Relaxed structures: Ca3Ag2Zn

Films of Ca3Ag2Zn with (110) faces were cut to different thicknesses. Each has the bulk's composition, and bare surfaces. The in-plane lattice was held at the bulk's, and all atoms relaxed.

Ca3Ag2Zn (P4/mmm), relaxed in PBEsol:
{"group": "P4/mmm", "cell": {"a": 3.631, "c": 10.919}, "sites": [["Ag", "2h", 0.5, 0.5, 0.1675], ["Ca", "1a", 0, 0, 0], ["Ca", "2g", 0, 0, 0.3359], ["Zn", "1d", 0.5, 0.5, 0.5]]}

Ca3Ag2Zn (P4/mmm), relaxed in r2SCAN+SOC:
{"group": "P4/mmm", "cell": {"a": 3.668, "c": 11.082}, "sites": [["Ag", "2h", 0.5, 0.5, 0.1675], ["Ca", "1a", 0, 0, 0], ["Ca", "2g", 0, 0, 0.3366], ["Zn", "1d", 0.5, 0.5, 0.5]]}

The (110) surface of Ca3Ag2Zn (P4/mmm), 5.1 Å film, relaxed in r2SCAN:
12
Lattice="11.0958 0 0 0 5.1865 0 0 0 15.5559" pbc="T T F"
Ca 3.743 2.593 6.314
Ca 7.353 2.593 6.314
Ca 0 2.593 6.351
Zn 5.548 0 6.818
Ag 1.91 0 6.896
Ag 9.185 0 6.896
Ag 1.91 2.593 8.66
Zn 5.548 2.593 8.738
Ag 9.185 2.593 8.66
Ca 0 0 9.204
Ca 3.743 0 9.242
Ca 7.353 0 9.242

The (110) surface of Ca3Ag2Zn (P4/mmm), 5.1 Å film, relaxed in PBEsol:
12
Lattice="10.919 0 0 0 5.1351 0 0 0 15.5559" pbc="T T F"
Ca 3.669 2.568 6.321
Ca 7.25 2.568 6.321
Ca 0 2.568 6.357
Ag 1.875 0 6.902
Zn 5.46 0 6.863
Ag 9.044 0 6.902
Ag 1.875 2.568 8.654
Zn 5.46 2.568 8.693
Ag 9.044 2.568 8.654
Ca 0 0 9.198
Ca 3.669 0 9.235
Ca 7.25 0 9.235

The (110) surface of Ca3Ag2Zn (P4/mmm), 5.1 Å film, relaxed in r2SCAN+SOC:
12
Lattice="11.0822 0 0 0 5.1876 0 0 0 15.5559" pbc="T T F"
Ca 0 2.594 6.349
Ca 3.736 2.594 6.316
Ca 7.346 2.594 6.316
Zn 5.541 0 6.819
Ag 1.904 0 6.896
Ag 9.178 0 6.896
Ag 1.904 2.594 8.66
Zn 5.541 2.594 8.737
Ag 9.178 2.594 8.66
Ca 0 0 9.207
Ca 3.736 0 9.24
Ca 7.346 0 9.24

The (110) surface of Ca3Ag2Zn (P4/mmm), 7.7 Å film, relaxed in r2SCAN:
18
Lattice="11.0958 0 0 0 5.1865 0 0 0 18.1117" pbc="T T F"
Ca 0 2.593 6.465
Ca 3.728 2.593 6.472
Ca 7.368 2.593 6.472
Zn 5.548 0 6.626
Ag 1.852 0 6.672
Ag 9.244 0 6.672
Ca 0 0 9.056
Ca 3.732 0 9.056
Ca 7.364 0 9.056
Ag 1.867 2.593 9.056
Zn 5.548 2.593 9.056
Ag 9.229 2.593 9.056
Ag 1.852 0 11.44
Ag 9.244 0 11.44
Zn 5.548 0 11.486
Ca 0 2.593 11.647
Ca 3.728 2.593 11.64
Ca 7.368 2.593 11.64

The (110) surface of Ca3Ag2Zn (P4/mmm), 7.7 Å film, relaxed in PBEsol:
18
Lattice="10.919 0 0 0 5.1351 0 0 0 18.1117" pbc="T T F"
Ca 0 2.568 6.49
Ca 3.662 2.568 6.49
Ca 7.257 2.568 6.49
Ag 1.824 0 6.692
Zn 5.46 0 6.665
Ag 9.095 0 6.692
Ca 0 0 9.056
Ca 3.665 0 9.056
Ca 7.254 0 9.056
Ag 1.838 2.568 9.056
Zn 5.46 2.568 9.056
Ag 9.081 2.568 9.056
Ag 1.824 0 11.42
Zn 5.46 0 11.446
Ag 9.095 0 11.42
Ca 0 2.568 11.621
Ca 3.662 2.568 11.621
Ca 7.257 2.568 11.621

The (110) surface of Ca3Ag2Zn (P4/mmm), 7.7 Å film, relaxed in r2SCAN+SOC:
18
Lattice="11.0822 0 0 0 5.1876 0 0 0 18.1117" pbc="T T F"
Ca 0 2.594 6.466
Ca 3.722 2.594 6.47
Ca 7.36 2.594 6.47
Zn 5.541 0 6.625
Ag 1.85 0 6.672
Ag 9.232 0 6.672
Ca 0 0 9.056
Ca 3.725 0 9.056
Ca 7.357 0 9.056
Ag 1.865 2.594 9.056
Zn 5.541 2.594 9.056
Ag 9.217 2.594 9.056
Ag 1.85 0 11.44
Ag 9.232 0 11.44
Zn 5.541 0 11.486
Ca 0 2.594 11.646
Ca 3.722 2.594 11.641
Ca 7.36 2.594 11.641

The (110) surface of Ca3Ag2Zn (P4/mmm), 10.2 Å film, relaxed in r2SCAN:
24
Lattice="11.0958 0 0 0 5.1865 0 0 0 20.6676" pbc="T T F"
Ca 3.741 2.593 6.323
Ca 7.355 2.593 6.323
Ca 0 2.593 6.359
Zn 5.548 0 6.707
Ag 1.872 0 6.768
Ag 9.224 0 6.768
Ag 1.89 2.593 8.786
Zn 5.548 2.593 8.777
Ag 9.206 2.593 8.786
Ca 0 0 9.143
Ca 3.744 0 9.134
Ca 7.352 0 9.134
Ca 0 2.593 11.524
Ca 3.744 2.593 11.533
Ca 7.352 2.593 11.533
Ag 1.89 0 11.881
Zn 5.548 0 11.89
Ag 9.206 0 11.881
Ag 1.872 2.593 13.899
Ag 9.224 2.593 13.899
Zn 5.548 2.593 13.96
Ca 0 0 14.309
Ca 3.741 0 14.345
Ca 7.355 0 14.345

The (110) surface of Ca3Ag2Zn (P4/mmm), 10.2 Å film, relaxed in PBEsol:
24
Lattice="10.919 0 0 0 5.1351 0 0 0 20.6676" pbc="T T F"
Ca 0 2.568 6.381
Ca 3.671 2.568 6.358
Ca 7.248 2.568 6.358
Ag 1.839 0 6.805
Zn 5.46 0 6.762
Ag 9.08 0 6.805
Ag 1.851 2.568 8.792
Zn 5.46 2.568 8.792
Ag 9.068 2.568 8.792
Ca 0 0 9.161
Ca 3.672 0 9.153
Ca 7.247 0 9.153
Ca 0 2.568 11.506
Ca 3.672 2.568 11.514
Ca 7.247 2.568 11.514
Ag 1.851 0 11.875
Zn 5.46 0 11.875
Ag 9.068 0 11.875
Ag 1.839 2.568 13.863
Zn 5.46 2.568 13.905
Ag 9.08 2.568 13.863
Ca 0 0 14.286
Ca 3.671 0 14.309
Ca 7.248 0 14.309

The (110) surface of Ca3Ag2Zn (P4/mmm), 10.2 Å film, relaxed in r2SCAN+SOC:
24
Lattice="11.0822 0 0 0 5.1876 0 0 0 20.6676" pbc="T T F"
Ca 3.734 2.594 6.321
Ca 7.349 2.594 6.321
Ca 0 2.594 6.358
Zn 5.541 0 6.707
Ag 1.869 0 6.767
Ag 9.214 0 6.767
Ag 1.888 2.594 8.784
Zn 5.541 2.594 8.774
Ag 9.194 2.594 8.784
Ca 0 0 9.144
Ca 3.736 0 9.134
Ca 7.346 0 9.134
Ca 0 2.594 11.524
Ca 3.736 2.594 11.534
Ca 7.346 2.594 11.534
Ag 1.888 0 11.884
Zn 5.541 0 11.893
Ag 9.194 0 11.884
Ag 1.869 2.594 13.9
Ag 9.214 2.594 13.9
Zn 5.541 2.594 13.961
Ca 0 0 14.31
Ca 3.734 0 14.347
Ca 7.349 0 14.347
